Relaxed structures: MgCdZn2S4

A uniaxial stress strained MgCdZn2S4 along [110]. Positive strain is tensile. Indices refer to the conventional cell of the ordered crystal (I-42m). On the tetragonal axes of the simpler crystal in which Mg and Cd aren't told apart, [110] is of the type <100>. The atoms and the rest of the lattice relaxed, so that the only stress is the imposed one.

MgCdZn2S4 (I-42m), relaxed in rMS-RPBEl (VASP):
{"group": "I-42m", "cell": {"a": 5.609, "c": 11.363}, "sites": [["Cd", "2b", 0, 0, 0.5], ["Mg", "2a", 0, 0, 0], ["S", "8i", 0.2429, 0.2429, 0.8655], ["Zn", "4d", 0, 0.5, 0.25]]}

MgCdZn2S4 (I-42m), -1.5% uniaxial strain along [110], relaxed in r2SCAN (our DFT code):
{"group": "Fmm2", "cell": {"a": 7.732, "b": 7.846, "c": 11.369}, "sites": [["Cd", "4a", 0, 0, 0.501], ["Mg", "4a", 0, 0, 0.0004], ["S", "8c", 0, 0.2424, 0.134], ["S", "8d", 0.2425, 0, 0.8647], ["Zn", "8b", 0.25, 0.25, 0.2506]]}

MgCdZn2S4 (I-42m), -1.5% uniaxial strain along [110], relaxed in PBEsol (our DFT code):
{"group": "Fmm2", "cell": {"a": 7.678, "b": 7.792, "c": 11.327}, "sites": [["Cd", "4a", 0, 0, 0.5009], ["Mg", "4a", 0, 0, 0.0006], ["S", "8c", 0, 0.2438, 0.1343], ["S", "8d", 0.2438, 0, 0.8643], ["Zn", "8b", 0.25, 0.25, 0.2506]]}

MgCdZn2S4 (I-42m), -1.5% uniaxial strain along [110], relaxed in rMS-RPBEl (VASP):
{"group": "Fmm2", "cell": {"a": 7.812, "b": 7.935, "c": 11.465}, "sites": [["Cd", "4a", 0, 0, 0.501], ["Mg", "4a", 0, 0, 0.0005], ["S", "8c", 0, 0.2428, 0.1338], ["S", "8d", 0.2429, 0, 0.8649], ["Zn", "8b", 0.25, 0.25, 0.2505]]}

MgCdZn2S4 (I-42m), -0.75% uniaxial strain along [110], relaxed in r2SCAN (our DFT code):
{"group": "Fmm2", "cell": {"a": 7.791, "b": 7.847, "c": 11.315}, "sites": [["Cd", "4a", 0, 0, 0.5005], ["Mg", "4a", 0, 0, 0.0002], ["S", "8c", 0, 0.2425, 0.1343], ["S", "8d", 0.2425, 0, 0.865], ["Zn", "8b", 0.25, 0.25, 0.2503]]}

MgCdZn2S4 (I-42m), -0.75% uniaxial strain along [110], relaxed in PBEsol (our DFT code):
{"group": "Fmm2", "cell": {"a": 7.736, "b": 7.793, "c": 11.274}, "sites": [["Cd", "4a", 0, 0, 0.5004], ["Mg", "4a", 0, 0, 0.0003], ["S", "8c", 0, 0.2439, 0.1347], ["S", "8d", 0.2439, 0, 0.8646], ["Zn", "8b", 0.25, 0.25, 0.2503]]}

MgCdZn2S4 (I-42m), -0.75% uniaxial strain along [110], relaxed in rMS-RPBEl (VASP):
{"group": "Fmm2", "cell": {"a": 7.872, "b": 7.933, "c": 11.416}, "sites": [["Cd", "4a", 0, 0, 0.5005], ["Mg", "4a", 0, 0, 0.0003], ["S", "8c", 0, 0.2429, 0.1342], ["S", "8d", 0.2429, 0, 0.8652], ["Zn", "8b", 0.25, 0.25, 0.2503]]}

MgCdZn2S4 (I-42m), +0.75% uniaxial strain along [110], relaxed in r2SCAN (our DFT code):
{"group": "Fmm2", "cell": {"a": 7.852, "b": 7.908, "c": 11.205}, "sites": [["Cd", "4a", 0, 0, 0.5005], ["Mg", "4a", 0, 0, 0.0002], ["S", "8c", 0, 0.2426, 0.1344], ["S", "8d", 0.2426, 0, 0.865], ["Zn", "8b", 0.25, 0.25, 0.2503]]}

MgCdZn2S4 (I-42m), +0.75% uniaxial strain along [110], relaxed in PBEsol (our DFT code):
{"group": "Fmm2", "cell": {"a": 7.796, "b": 7.853, "c": 11.164}, "sites": [["Cd", "4a", 0, 0, 0.5004], ["Mg", "4a", 0, 0, 0.0003], ["S", "8c", 0, 0.244, 0.1347], ["S", "8d", 0.244, 0, 0.8646], ["Zn", "8b", 0.25, 0.25, 0.2503]]}

MgCdZn2S4 (I-42m), +0.75% uniaxial strain along [110], relaxed in rMS-RPBEl (VASP):
{"group": "Fmm2", "cell": {"a": 7.931, "b": 7.991, "c": 11.315}, "sites": [["Cd", "4a", 0, 0, 0.5005], ["Mg", "4a", 0, 0, 0.0003], ["S", "8c", 0, 0.243, 0.1342], ["S", "8d", 0.243, 0, 0.8652], ["Zn", "8b", 0.25, 0.25, 0.2502]]}

MgCdZn2S4 (I-42m), +1.5% uniaxial strain along [110], relaxed in r2SCAN (our DFT code):
{"group": "Fmm2", "cell": {"a": 7.855, "b": 7.967, "c": 11.148}, "sites": [["Cd", "4a", 0, 0, 0.5009], ["Mg", "4a", 0, 0, 0.0005], ["S", "8c", 0, 0.2426, 0.1341], ["S", "8d", 0.2427, 0, 0.8646], ["Zn", "8b", 0.25, 0.25, 0.2506]]}

MgCdZn2S4 (I-42m), +1.5% uniaxial strain along [110], relaxed in PBEsol (our DFT code):
{"group": "Fmm2", "cell": {"a": 7.798, "b": 7.911, "c": 11.107}, "sites": [["Cd", "4a", 0, 0, 0.5008], ["Mg", "4a", 0, 0, 0.0006], ["S", "8c", 0, 0.2441, 0.1344], ["S", "8d", 0.244, 0, 0.8642], ["Zn", "8b", 0.25, 0.25, 0.2506]]}

MgCdZn2S4 (I-42m), +1.5% uniaxial strain along [110], relaxed in rMS-RPBEl (VASP):
{"group": "Fmm2", "cell": {"a": 7.932, "b": 8.05, "c": 11.264}, "sites": [["Cd", "4a", 0, 0, 0.501], ["Mg", "4a", 0, 0, 0.0006], ["S", "8c", 0, 0.243, 0.134], ["S", "8d", 0.243, 0, 0.865], ["Zn", "8b", 0.25, 0.25, 0.2502]]}

MgCdZn2S4 (I-42m), +1.5% uniaxial strain along [110], other dimensions held, relaxed in r2SCAN (our DFT code):
{"group": "Fmm2", "cell": {"a": 7.85, "b": 7.967, "c": 11.261}, "sites": [["Cd", "4a", 0, 0, 0.501], ["Mg", "4a", 0, 0, 0.0005], ["S", "8c", 0, 0.2427, 0.134], ["S", "8d", 0.2427, 0, 0.8647], ["Zn", "8b", 0.25, 0.25, 0.2506]]}

MgCdZn2S4 (I-42m), +1.5% uniaxial strain along [110], other dimensions held, relaxed in PBEsol (our DFT code):
{"group": "Fmm2", "cell": {"a": 7.794, "b": 7.911, "c": 11.219}, "sites": [["Cd", "4a", 0, 0, 0.5009], ["Mg", "4a", 0, 0, 0.0006], ["S", "8c", 0, 0.2442, 0.1344], ["S", "8d", 0.2441, 0, 0.8643], ["Zn", "8b", 0.25, 0.25, 0.2506]]}

MgCdZn2S4 (I-42m), +1.5% uniaxial strain along [110], other dimensions held, relaxed in rMS-RPBEl (VASP):
{"group": "Fmm2", "cell": {"a": 7.931, "b": 8.05, "c": 11.366}, "sites": [["Cd", "4a", 0, 0, 0.5009], ["Mg", "4a", 0, 0, 0.0006], ["S", "8c", 0, 0.2431, 0.1339], ["S", "8d", 0.243, 0, 0.865], ["Zn", "8b", 0.25, 0.25, 0.2504]]}
